Crystal record: Au3Zn2 (I4/mmm)

This crystal was modelled from Au3Ag2 (I4/mmm) by replacing Ag by Zn.

The geometry is from r2SCAN (our DFT code, 500 eV cutoff) under symmetry constraints. Values from PBEsol (our DFT code) follow a separate relaxation.

Computing times, on virtual CPUs of a shared Intel Xeon server
Method | k-points | One run
r2SCAN (our DFT code) | 13×13×13 | 2.1 min on 1 CPU
PBEsol (our DFT code) | 13×13×13 | 82 s on 1 CPU
mBEEF (VASP) | 13×13×13 | not given
r2SCAN+SOC (our DFT code) | 13×13×13 | 2.4 min on 2 CPUs
One run is the wall time to compute the 5-atom cell from scratch, at fixed geometry with those k-points, plus any analysis of its bands, orbitals and charges, which differs between methods.

The cell's proportions changed by 26% as it relaxed. The density of states is a broadened average over interpolated bands, and can be 20% or more from the value at the Fermi level itself.

data_Au3Zn2
_symmetry_space_group_name_H-M 'I4/mmm'
_symmetry_Int_Tables_number 139
_cell_length_a 3.034
_cell_length_b 3.034
_cell_length_c 17.388
_cell_angle_alpha 90
_cell_angle_beta 90
_cell_angle_gamma 90
loop_
_atom_site_label
_atom_site_fract_x
_atom_site_fract_y
_atom_site_fract_z
Zn1 0 0 0.4022
Au1 0 0 0
Au2 0 0 0.191

Property | Method and value
Formation energy (eV/atom) | r2SCAN gives −0.190, PBEsol gives −0.191
Volume per atom (Å³) | r2SCAN gives 16.01, PBEsol gives 15.65
Bulk modulus (GPa) | PBEsol gives 150
Density of states at E_F (states/eV per atom) | r2SCAN gives 0.24, PBEsol gives 0.25
Highest phonon at Γ (cm⁻¹) | r2SCAN gives 165, PBEsol gives 173

It has no band gap in r2SCAN. The machine-learned potential PET-OMAD-S has no result, as it relaxes the crystal to another structure.

At 0 K, r2SCAN finds no imaginary vibration at the zone centre.